Relaxed structures: AlAs

The outermost plane of As on both faces of a (10-10) film of AlAs was replaced by N, P or Sb. The film has 16 atoms in its cell. They relaxed, at the in-plane lattice that an earlier step gave it.

A (10-10) film of AlAs, about 14 Å thick, relaxed in PBEsol (VASP):
16
Lattice="4.0088 0 0 0 6.5977 0 0 0 24.556" pbc="T T F"
As 2.004 4.015 6.239
Al 2.004 6.22 7.084
As 0 0.904 7.64
Al 0 3.444 7.559
As 0 4.173 9.934
Al 0 0.05 9.987
As 2.004 0.892 11.134
Al 2.004 3.367 11.101
As 2.004 4.191 13.422
Al 2.004 0.068 13.455
As 0 0.874 14.622
Al 0 3.349 14.569
As 0 4.203 16.916
Al 0 0.145 16.997
Al 2.004 2.921 17.472
As 2.004 0.717 18.317

A (10-10) film of AlAs, about 14 Å thick, relaxed in WC (Quantum ESPRESSO):
16
Lattice="4.0088 0 0 0 6.5977 0 0 0 24.556" pbc="T T F"
As 2.004 4.016 6.238
Al 2.004 6.222 7.08
As 0 0.904 7.641
Al 0 3.443 7.559
As 0 4.173 9.934
Al 0 0.05 9.989
As 2.004 0.892 11.135
Al 2.004 3.366 11.101
As 2.004 4.191 13.421
Al 2.004 0.067 13.455
As 0 0.874 14.622
Al 0 3.349 14.567
As 0 4.203 16.915
Al 0 0.144 16.997
Al 2.004 2.923 17.476
As 2.004 0.718 18.318

A (10-10) film of AlAs, about 14 Å thick, relaxed in r2SCAN+rVV10 (our DFT code):
16
Lattice="4.0088 0 0 0 6.5977 0 0 0 24.556" pbc="T T F"
As 2.004 4.035 6.293
Al 2.004 6.253 7.056
Al 0 3.432 7.579
As 0 0.899 7.655
Al 0 0.038 10.001
As 0 4.166 9.953
As 2.004 0.885 11.133
Al 2.004 3.357 11.109
Al 2.004 0.058 13.448
As 2.004 4.184 13.423
As 0 0.867 14.603
Al 0 3.337 14.555
As 0 4.198 16.901
Al 0 0.133 16.977
Al 2.004 2.955 17.5
As 2.004 0.736 18.263

A (10-10) film of AlAs, about 14 Å thick, with N for the outermost As, relaxed in PBEsol (VASP):
16
Lattice="4.0088 0 0 0 6.5977 0 0 0 25.0961" pbc="T T F"
N 2.004 4.117 7.567
Al 2.004 5.932 7.589
As 0 0.802 7.786
Al 0 3.552 7.9
Al 0 0.105 10.205
As 0 4.217 10.281
As 2.004 0.934 11.36
Al 2.004 3.407 11.417
Al 2.004 0.108 13.679
As 2.004 4.233 13.737
As 0 0.918 14.815
Al 0 3.404 14.891
Al 0 0.253 17.196
As 0 4.1 17.31
N 2.004 0.819 17.529
Al 2.004 2.633 17.507

A (10-10) film of AlAs, about 14 Å thick, with N for the outermost As, relaxed in r2SCAN+rVV10 (our DFT code):
16
Lattice="4.0088 0 0 0 6.5977 0 0 0 25.0961" pbc="T T F"
Al 2.004 5.952 7.543
N 2.004 4.148 7.559
As 0 0.8 7.804
Al 0 3.556 7.915
Al 0 0.089 10.223
As 0 4.204 10.295
As 2.004 0.924 11.362
Al 2.004 3.393 11.42
Al 2.004 0.094 13.676
As 2.004 4.223 13.734
As 0 0.905 14.801
Al 0 3.388 14.873
Al 0 0.257 17.181
As 0 4.099 17.293
N 2.004 0.849 17.537
Al 2.004 2.653 17.553

A (10-10) film of AlAs, about 14 Å thick, with P for the outermost As, relaxed in PBEsol (VASP):
16
Lattice="4.0088 0 0 0 6.5977 0 0 0 25.0961" pbc="T T F"
P 2.004 4.042 6.688
Al 2.004 6.199 7.377
Al 0 3.448 7.839
As 0 0.898 7.888
Al 0 0.049 10.247
As 0 4.17 10.216
As 2.004 0.892 11.393
Al 2.004 3.368 11.382
Al 2.004 0.069 13.714
As 2.004 4.191 13.703
Al 0 3.348 14.849
As 0 0.871 14.88
As 0 4.197 17.208
Al 0 0.149 17.257
Al 2.004 2.9 17.719
P 2.004 0.743 18.408

A (10-10) film of AlAs, about 14 Å thick, with P for the outermost As, relaxed in r2SCAN+rVV10 (our DFT code):
16
Lattice="4.0088 0 0 0 6.5977 0 0 0 25.0961" pbc="T T F"
P 2.004 4.063 6.733
Al 2.004 6.231 7.349
As 0 0.894 7.905
Al 0 3.438 7.856
As 0 4.162 10.234
Al 0 0.036 10.262
As 2.004 0.884 11.393
Al 2.004 3.357 11.387
Al 2.004 0.058 13.709
As 2.004 4.183 13.703
Al 0 3.335 14.834
As 0 0.863 14.862
Al 0 0.139 17.24
As 0 4.193 17.191
Al 2.004 2.932 17.747
P 2.004 0.764 18.363

A (10-10) film of AlAs, about 14 Å thick, with Sb for the outermost As, relaxed in PBEsol (VASP):
16
Lattice="4.0088 0 0 0 6.5977 0 0 0 25.0961" pbc="T T F"
Sb 2.004 3.97 6.183
Al 2.004 6.281 7.292
Al 0 3.431 7.813
As 0 0.914 7.955
As 0 4.175 10.181
Al 0 0.047 10.281
Al 2.004 3.36 11.349
As 2.004 0.888 11.428
Al 2.004 0.061 13.747
As 2.004 4.187 13.668
Al 0 3.345 14.815
As 0 0.876 14.915
As 0 4.212 17.141
Al 0 0.132 17.283
Al 2.004 2.983 17.804
Sb 2.004 0.671 18.913

A (10-10) film of AlAs, about 14 Å thick, with Sb for the outermost As, relaxed in WC (Quantum ESPRESSO):
16
Lattice="4.0088 0 0 0 6.5977 0 0 0 25.0961" pbc="T T F"
Sb 2.004 3.975 6.196
Al 2.004 6.285 7.289
Al 0 3.429 7.813
As 0 0.913 7.956
As 0 4.173 10.182
Al 0 0.045 10.283
Al 2.004 3.359 11.349
As 2.004 0.887 11.428
Al 2.004 0.06 13.747
As 2.004 4.186 13.668
Al 0 3.343 14.813
As 0 0.874 14.914
As 0 4.212 17.14
Al 0 0.13 17.283
Al 2.004 2.986 17.807
Sb 2.004 0.676 18.9

A (10-10) film of AlAs, about 14 Å thick, with Sb for the outermost As, relaxed in r2SCAN+rVV10 (our DFT code):
16
Lattice="4.0088 0 0 0 6.5977 0 0 0 25.0961" pbc="T T F"
Sb 2.004 3.989 6.229
Al 2.004 6.32 7.264
Al 0 3.414 7.833
As 0 0.906 7.972
As 0 4.168 10.199
Al 0 0.034 10.294
As 2.004 0.882 11.426
Al 2.004 3.352 11.357
Al 2.004 0.053 13.739
As 2.004 4.181 13.67
Al 0 3.333 14.802
As 0 0.869 14.897
As 0 4.205 17.124
Al 0 0.115 17.263
Al 2.004 3.021 17.832
Sb 2.004 0.691 18.867
